Relaxed structures: YFe2GeP

Films of YFe2GeP with (100) faces were cut to different thicknesses. Each has the bulk's composition, and bare surfaces. The in-plane lattice was held at the bulk's, and all atoms relaxed.

YFe2GeP (I4mm), relaxed in PBEsol (GPAW):
{"group": "I4mm", "cell": {"a": 3.884, "c": 9.612}, "sites": [["Fe", "4b", 0, 0.5, 0.24], ["Ge", "2a", 0, 0, 0.3716], ["P", "2a", 0, 0, 0.6358], ["Y", "2a", 0, 0, 0.0011]]}

YFe2GeP (I4mm), relaxed in LDA (our DFT code):
{"group": "I4mm", "cell": {"a": 3.84, "c": 9.519}, "sites": [["Fe", "4b", 0, 0.5, 0.2398], ["Ge", "2a", 0, 0, 0.3708], ["P", "2a", 0, 0, 0.6372], ["Y", "2a", 0, 0, 0.001]]}

The (100) surface of YFe2GeP (I4mm), 3.9 Å film, spin-polarized, relaxed in PBEsol (GPAW):
10
Lattice="9.6123 0 0 0 3.8834 0 0 0 14.9356" pbc="T T F"
Ge 1.111 1.942 5.778
Fe 2.329 0 6.359
P 8.216 1.942 6.601
Y 5.14 1.942 6.907
Fe 7.346 0 7.255
Fe 2.54 1.942 7.681
Y 0.334 0 8.028
P 3.41 0 8.334
Fe 7.135 1.942 8.577
Ge 5.917 0 9.157

The (100) surface of YFe2GeP (I4mm), 3.9 Å film, spin-polarized, relaxed in LDA (our DFT code):
10
Lattice="9.519 0 0 0 3.8403 0 0 0 14.9356" pbc="T T F"
Ge 1.114 1.92 5.813
Fe 2.301 0 6.412
P 8.139 1.92 6.597
Y 5.079 1.92 6.908
Fe 7.275 0 7.24
Fe 2.515 1.92 7.696
Y 0.319 0 8.027
P 3.379 0 8.339
Fe 7.06 1.92 8.524
Ge 5.874 0 9.123

The (100) surface of YFe2GeP (I4mm), 5.8 Å film, spin-polarized, relaxed in PBEsol (GPAW) (doubtful):
15
Lattice="9.6123 0 0 0 3.8834 0 0 0 16.8712" pbc="T T F"
Ge 1.271 1.942 6.311
Y 4.716 1.942 6.54
P 8.338 1.942 6.491
Fe 2.464 0 6.633
Fe 7.344 0 6.585
Y 0.034 0 8.436
P 3.555 0 8.436
Ge 5.994 0 8.436
Fe 2.481 1.942 8.436
Fe 7.288 1.942 8.436
Fe 2.464 0 10.239
Fe 7.344 0 10.286
Y 4.716 1.942 10.331
P 8.338 1.942 10.38
Ge 1.271 1.942 10.56

The (100) surface of YFe2GeP (I4mm), 5.8 Å film, spin-polarized, relaxed in LDA (our DFT code) (doubtful):
15
Lattice="9.519 0 0 0 3.8403 0 0 0 16.8712" pbc="T T F"
Ge 1.278 1.92 6.364
Y 4.67 1.92 6.542
P 8.23 1.92 6.524
Fe 2.462 0 6.642
Fe 7.268 0 6.62
Y 0.017 0 8.436
P 3.501 0 8.436
Ge 5.94 0 8.436
Fe 2.477 1.92 8.436
Fe 7.209 1.92 8.436
Fe 2.462 0 10.229
Fe 7.268 0 10.251
Y 4.67 1.92 10.329
P 8.23 1.92 10.347
Ge 1.278 1.92 10.507

The (100) surface of YFe2GeP (I4mm), 5.8 Å film, spin-polarized, relaxed in r2SCAN (our DFT code) (doubtful):
15
Lattice="9.6557 0 0 0 3.8989 0 0 0 16.8712" pbc="T T F"
Ge 1.214 1.949 6.166
P 8.485 1.949 6.356
Y 4.785 1.949 6.533
Fe 7.385 0 6.565
Fe 2.368 0 6.742
P 3.713 0 8.436
Ge 5.995 0 8.436
Y 9.644 0 8.436
Fe 2.397 1.949 8.436
Fe 7.355 1.949 8.436
Fe 2.368 0 10.13
Fe 7.385 0 10.306
Y 4.785 1.949 10.338
P 8.485 1.949 10.515
Ge 1.214 1.949 10.705

The (100) surface of YFe2GeP (I4mm), 7.7 Å film, spin-polarized, relaxed in PBEsol (GPAW):
20
Lattice="9.6123 0 0 0 3.8834 0 0 0 18.8069" pbc="T T F"
Ge 1.261 1.942 6.234
P 8.226 1.942 6.427
Fe 7.262 0 6.603
Y 4.875 1.942 6.605
Fe 2.445 0 6.696
Y 9.597 0 8.305
Fe 2.514 1.942 8.319
Fe 7.283 1.942 8.432
P 3.59 0 8.528
Ge 6.035 0 8.551
Ge 1.229 1.942 10.256
P 8.396 1.942 10.279
Fe 2.477 0 10.375
Fe 7.32 0 10.488
Y 4.791 1.942 10.502
Fe 7.251 1.942 12.111
Y 0.069 0 12.202
Fe 2.456 1.942 12.204
P 3.42 0 12.38
Ge 6.067 0 12.573

The (100) surface of YFe2GeP (I4mm), 7.7 Å film, spin-polarized, relaxed in LDA (our DFT code) (doubtful):
20
Lattice="9.519 0 0 0 3.8403 0 0 0 18.8069" pbc="T T F"
Ge 1.384 1.92 6.322
P 8.118 1.92 6.468
Fe 7.182 0 6.649
Y 4.736 1.92 6.567
Fe 2.524 0 6.696
Y 0.003 0 8.266
Fe 2.509 1.92 8.424
Fe 7.176 1.92 8.418
Ge 5.931 0 8.546
P 3.491 0 8.556
Ge 1.172 1.92 10.261
P 8.251 1.92 10.251
Fe 2.416 0 10.389
Fe 7.268 0 10.383
Y 4.763 1.92 10.541
Fe 7.283 1.92 12.111
Y 9.496 0 12.24
Fe 2.422 1.92 12.158
P 3.358 0 12.339
Ge 6.144 0 12.485

The (100) surface of YFe2GeP (I4mm), 7.7 Å film, spin-polarized, relaxed in r2SCAN (our DFT code) (doubtful):
20
Lattice="9.6557 0 0 0 3.8989 0 0 0 18.8069" pbc="T T F"
Ge 1.233 1.949 6.048
P 8.46 1.949 6.209
Fe 7.385 0 6.557
Y 4.8 1.949 6.591
Fe 2.401 0 6.661
Fe 2.442 1.949 8.244
Fe 7.331 1.949 8.235
Y 9.653 0 8.312
Ge 5.995 0 8.511
P 3.629 0 8.563
P 8.457 1.949 10.244
Ge 1.168 1.949 10.296
Y 4.825 1.949 10.495
Fe 2.503 0 10.572
Fe 7.27 0 10.563
Fe 7.229 1.949 12.146
Y 9.628 0 12.216
Fe 2.557 1.949 12.25
P 3.632 0 12.598
Ge 6.061 0 12.759
